Relaxed structures: Pt5In2

Films of Pt5In2 were cut with (010) or (110) faces. Each has the bulk's composition, and bare surfaces. The in-plane lattice was held at the bulk's, and all atoms relaxed.

Pt5In2 (Cccm), relaxed in PBEsol:
{"group": "Cccm", "cell": {"a": 6.813, "b": 12.2, "c": 5.659}, "sites": [["In", "8l", 0.1908, 0.3984, 0.5], ["Pt", "4a", 0, 0, 0.25], ["Pt", "8h", 0, 0.2325, 0.25], ["Pt", "8l", 0.2207, 0.3769, 0]]}

The (010) surface of Pt5In2 (Cccm), 12.2 Å film, relaxed in r2SCAN:
28
Lattice="5.6927 0 0 0 6.8506 0 0 0 24.7795" pbc="T T F"
Pt 1.423 3.425 6.788
Pt 4.27 3.425 6.788
Pt 2.846 1.328 7.797
Pt 0 5.522 7.797
In 0 1.291 7.955
In 2.846 5.56 7.955
Pt 1.423 3.425 9.417
Pt 4.27 3.425 9.417
In 2.846 1.293 10.541
In 0 5.558 10.541
Pt 0 1.482 10.832
Pt 2.846 5.369 10.832
Pt 1.423 3.425 12.168
Pt 4.27 3.425 12.168
Pt 1.423 0 12.611
Pt 4.27 0 12.611
Pt 0 1.943 13.947
Pt 2.846 4.907 13.947
In 2.846 2.132 14.238
In 0 4.718 14.238
Pt 1.423 0 15.362
Pt 4.27 0 15.362
In 0 2.134 16.824
In 2.846 4.716 16.824
Pt 2.846 2.097 16.982
Pt 0 4.753 16.982
Pt 1.423 0 17.991
Pt 4.27 0 17.991

The (010) surface of Pt5In2 (Cccm), 12.2 Å film, relaxed in PBEsol:
28
Lattice="5.6588 0 0 0 6.813 0 0 0 24.7795" pbc="T T F"
Pt 1.415 3.407 6.79
Pt 4.244 3.407 6.79
Pt 2.829 1.36 7.845
Pt 0 5.453 7.845
In 0 1.266 7.963
In 2.829 5.547 7.963
Pt 1.415 3.407 9.416
Pt 4.244 3.407 9.416
In 2.829 1.289 10.568
In 0 5.524 10.568
Pt 0 1.48 10.837
Pt 2.829 5.333 10.837
Pt 1.415 3.407 12.16
Pt 4.244 3.407 12.16
Pt 1.415 0 12.62
Pt 4.244 0 12.62
Pt 0 1.927 13.942
Pt 2.829 4.886 13.942
In 2.829 2.117 14.211
In 0 4.696 14.211
Pt 1.415 0 15.363
Pt 4.244 0 15.363
In 0 2.141 16.817
In 2.829 4.672 16.817
Pt 2.829 2.047 16.934
Pt 0 4.766 16.934
Pt 1.415 0 17.989
Pt 4.244 0 17.989

The (110) surface of Pt5In2 (Cccm), 11.9 Å film, relaxed in r2SCAN:
28
Lattice="5.6927 0 0 0 7.0214 0 0 0 23.8426" pbc="T T F"
In 0 3.742 6.604
Pt 2.846 3.812 6.757
In 2.846 1.207 7.437
Pt 1.426 5.932 7.607
Pt 4.267 5.932 7.607
Pt 0 1.221 7.899
Pt 1.441 3.305 9.051
Pt 4.251 3.305 9.051
Pt 0 5.51 9.943
Pt 1.419 0.783 10.202
Pt 4.274 0.783 10.202
In 2.846 5.42 10.186
Pt 2.846 2.865 11.426
In 0 3.219 11.449
Pt 2.846 0.123 12.417
In 0 6.789 12.393
Pt 1.419 2.204 13.64
Pt 4.274 2.204 13.64
In 2.846 4.589 13.656
Pt 0 4.499 13.899
Pt 1.441 6.704 14.792
Pt 4.251 6.704 14.792
Pt 0 1.767 15.943
Pt 1.426 4.077 16.235
Pt 4.267 4.077 16.235
In 2.846 1.78 16.406
Pt 2.846 6.197 17.085
In 0 6.267 17.239

The (110) surface of Pt5In2 (Cccm), 11.9 Å film, relaxed in PBEsol:
28
Lattice="5.6588 0 0 0 6.9867 0 0 0 23.8426" pbc="T T F"
In 0 3.76 6.618
Pt 2.829 3.829 6.789
In 2.829 1.223 7.458
Pt 1.419 5.917 7.679
Pt 4.24 5.917 7.679
Pt 0 1.239 7.902
Pt 1.431 3.299 9.058
Pt 4.228 3.299 9.058
Pt 0 5.475 9.98
Pt 1.414 0.787 10.188
Pt 4.245 0.787 10.188
In 2.829 5.385 10.237
Pt 2.829 2.83 11.425
In 0 3.168 11.451
Pt 2.829 0.143 12.418
In 0 6.792 12.392
In 2.829 4.575 13.606
Pt 1.414 2.185 13.655
Pt 4.245 2.185 13.655
Pt 0 4.484 13.863
Pt 1.431 6.66 14.785
Pt 4.228 6.66 14.785
Pt 0 1.733 15.941
Pt 1.419 4.042 16.163
Pt 4.24 4.042 16.163
In 2.829 1.749 16.384
Pt 2.829 6.13 17.054
In 0 6.199 17.224
